Monoclinic GeHf2N4 from first principles

This crystal was derived from GeSi2N4 (P21/m; itself made from Si3N4 by substitution) by replacing Si by Hf.

The geometry is from PBEsol (VASP, 520 eV cutoff) under symmetry constraints. Single-point runs followed with the hybrid HSE06 (VASP) and LAK (VASP). Values from the machine-learned potential PET-MAD-S 1.6+D3(BJ) follow a separate relaxation.

Computing times, on virtual CPUs of a shared server
Method | k-points | One run
PBEsol (VASP) | 4×8×4 | 4.3 min on 2 CPUs
LAK (VASP) | 4×8×4 | 11 min on 2 CPUs
HSE06 (VASP) | 2×5×2 | 6.3 min on 16 CPUs
PET-MAD-S 1.6+D3(BJ) | n/a | under 1 s on 1 CPU
One run is the wall time to compute the 14-atom cell from scratch, at fixed geometry with those k-points, plus any analysis of its bands, orbitals and charges, which differs between methods.

A machine-learned potential finds that this structure, once disturbed, distorts and gains at least 125 meV per atom.

The crystal is monoclinic, P21/m (No. 11), with a = 7.911 Å, b = 3.349 Å, c = 8.595 Å, β = 117.1°. Its sites are N 2e (0.276, 1/4, 0.658), 2e (0.655, 3/4, 0.003), 2e (0.000, 1/4, 0.256), 2e (0.379, 3/4, 0.350); Hf 2e (0.290, 1/4, 0.428), 2e (0.451, 3/4, 0.146); Ge 2e (0.130, 1/4, 0.773). Hf has 5 N at 2.03 to 2.43 Å; Ge has 4 N at 1.82 to 1.92 Å.

At 0 K, PET-MAD-S 1.6+D3(BJ) finds it unstable against strain.

Property | Method and value
Band gap (eV) | PBEsol gives 1.53, HSE06 gives 2.74, LAK gives 2.28
Formation energy (eV/atom) | PBEsol gives −1.111, PET-MAD-S 1.6+D3(BJ) gives −1.214
Volume per atom (Å³) | PBEsol gives 14.47, PET-MAD-S 1.6+D3(BJ) gives 14.52
Harmonic-mean electron mass (m_e) | PBEsol gives 0.442, LAK gives 0.471

In PBEsol the gap is nearly direct; the valence edge is mainly N p. In GPAW, PBEsol gives a formation energy of −1.015 eV/atom.